Crystal record: Mn2Zr2CGe2 (I4/mmm)

The starting structure is a calculated one from the Alexandria database (agm004539839).

How was it computed?
PBEsol: plane-wave DFT (VASP), gave the structure
HSE06: hybrid DFT (our DFT code), at the PBEsol geometry

Computing times, on virtual CPUs of a shared AMD EPYC server
Method | k-points | One run
PBEsol (VASP) | 9×9×9 | not given
MS0 (VASP) | 9×9×9 | not given
r2SCAN (our DFT code) | 9×9×9 | 64 s on 1 CPU
HSE06 (our DFT code) | 7×7×7 | 51 s on 8 CPUs
HSEsol (our DFT code) | 7×7×7 | 56 s on 8 CPUs
RPA@PBEsol (VASP) | n/a | not given
PBEsol+DMFT (w2dynamics) | 10×10×10 | not given
One run is the wall time to compute the 7-atom cell from scratch, at fixed geometry with those k-points, plus any analysis of its bands, orbitals and charges, which differs between methods. The RPA's time for a cell covers about twenty starts of its program, on the primitive cell and several k-meshes, which count as one run. DMFT's k-points and times are for primitive cells, which can have fewer atoms, and one run covers its bands and all the iterations of its loop.

The formation energy's elemental references include diamond-cubic C and antiferromagnetic fcc Mn. The anisotropy is the energy with the spins across an axis, as a mean over such directions, less that with them along it. Here that axis is the crystal's main axis of symmetry. It is the spin-orbit part alone, with no dipolar or shape energy, for a perfectly ordered crystal at 0 K, from the magnetic force theorem on a finer k-mesh than the one listed (in the first method, 17×17×17). In tests on 17 metals, PBEsol gave the measured sign for 16, but came within a factor of two for only 10. HSE06 tends to make a metal's bands too wide and its moments too large, so a GGA is often nearer to measurement. Bulk Mn2Zr2CGe2 was computed with parallel spins. At its relaxed geometry under PBEsol, one antiparallel start ends within 15 meV per magnetic atom, so the true order is left open.

What does the calculation predict?
Property | Method and value
Formation energy (eV/atom) | PBEsol gives −0.660
Spin moment per atom (μB) | PBEsol gives 0.30, HSE06 gives 0.94
Volume per atom (Å³) | PBEsol gives 14.10
Magnetocrystalline anisotropy (positive for an easy axis), in meV/atom | PBEsol gives 0.032

It has no band gap in PBEsol, and the states at the Fermi level are mainly Mn d and Zr d. It has none in HSE06 or HSEsol either. Dynamical mean-field theory (PBEsol+DMFT in w2dynamics; U = 6 eV and J = 0.76 eV on Mn d) describes the paramagnet at 600 K. Such results depend on U and J. The paramagnet is a metal whose quasiparticles are damped, so its mass enhancement is rough. It has a mass enhancement of 2.4 and unscreened d moments of up to 1.1 μB.

What is known of its stability?
At 0 K, PBEsol in our DFT code finds no imaginary vibration at the zone centre. The RPA's numerical error is about 5 meV per atom in a crystal with a clear gap and 15 in one without (40 in a magnetic metal), or at times three times that, so it doesn't resolve smaller differences. Its formation energies count from magnetic elements whose own energies can be 0.1 to 0.2 eV per atom off. In RPA@PBEsol (VASP), at the PBEsol geometry and so with some strain energy, this crystal's formation energy from the elements is −0.610 eV/atom.

Where are the atoms?
The crystal is tetragonal (I4/mmm). Its primitive cell in fractional coordinates:
a, b, c = 3.805, 3.805, 7.33 Å; α, β, γ = 105.04°, 105.04°, 90°
C 0 0 0
Mn 0 0.5 0
Mn 0.5 0 0
Ge 0.6248 0.6248 0.2496
Ge 0.3752 0.3752 0.7504
Zr 0.8302 0.8302 0.6604
Zr 0.1698 0.1698 0.3396